Tetragonal Ga4SiGeSe2 from first principles

This crystal was modelled from Ga2GeSe (I-42d) by replacing 50% of the Ge by Si in an ordered pattern.

r2SCAN: meta-GGA DFT (VASP), gave the structure
G0W0@r2SCAN: many-body GW (VASP), at the r2SCAN geometry
PBEsol: plane-wave DFT (GPAW), relaxed for itself
MACE-MPA-0: machine-learned potential, relaxed for itself

Computing times, on virtual CPUs of a shared Intel Xeon server
Method | k-points | One run
r2SCAN (VASP) | 6×6×6 | not given
r2SCAN (GPAW) | 6×6×6 | 3.8 min on 2 CPUs
PBEsol (GPAW) | 6×6×6 | 66 s on 2 CPUs
r2SCAN+D3(BJ) (GPAW) | 6×6×6 | 2.9 min on 2 CPUs
HSE06 (VASP) | 3×3×3 | not given
M06-SX (VASP) | 3×3×3 | not given
G0W0@r2SCAN (VASP) | 4×4×4 | not given
evGW0@PBEsol (VASP) | 3×3×3 | not given
MACE-MPA-0 | n/a | under 1 s on 1 CPU
One run is the wall time to compute the 8-atom cell from scratch, at fixed geometry with those k-points, plus any analysis of its bands, orbitals and charges, which differs between methods. Semilocal runs correct the energies, forces and stresses of HSE06 (VASP) and M06-SX (VASP) for a coarse k-mesh, and a single run's time leaves them out.

The G0W0@r2SCAN gap is rough, as its basis and k-mesh aren't fully converged.

Property | r2SCAN | G0W0@r2SCAN | PBEsol | MACE-MPA-0
Band gap (eV) | 1.15 | 1.69 | 0.63 | n/a
Formation energy (eV/atom) | −0.329 | n/a | −0.242 | −0.231
Volume per atom (Å³) | 23.45 | n/a | 23.59 | 24.07
Bulk modulus (GPa) | 62 | n/a | 61 | 50
Harmonic-mean electron mass (m_e) | n/a | n/a | 0.044 | n/a
Harmonic-mean hole mass (m_e) | n/a | n/a | 0.11 | n/a
Shear modulus (GPa) | 37 | n/a | 32 | 20
Debye temperature from elasticity (K) | 320 | n/a | 302 | 240

In r2SCAN the gap is direct. The self-consistent evGW0@PBEsol in the program VASP gives a band gap of 1.53 eV.

At 0 K, PBEsol finds no imaginary vibration at the zone centre.

data_Ga4SiGeSe2
_symmetry_space_group_name_H-M 'I-4'
_symmetry_Int_Tables_number 82
_cell_length_a 5.704
_cell_length_b 5.704
_cell_length_c 11.532
_cell_angle_alpha 90
_cell_angle_beta 90
_cell_angle_gamma 90
loop_
_atom_site_label
_atom_site_fract_x
_atom_site_fract_y
_atom_site_fract_z
Ga1 0.2472 0.2742 0.3742
Si1 0 0.5 0.25
Ge1 0 0 0
Se1 0.5 0 0.25
Se2 0 0 0.5

Ga has 1 Ge at 2.42, 2 Se at 2.56 and 1 Si at 2.39 Å.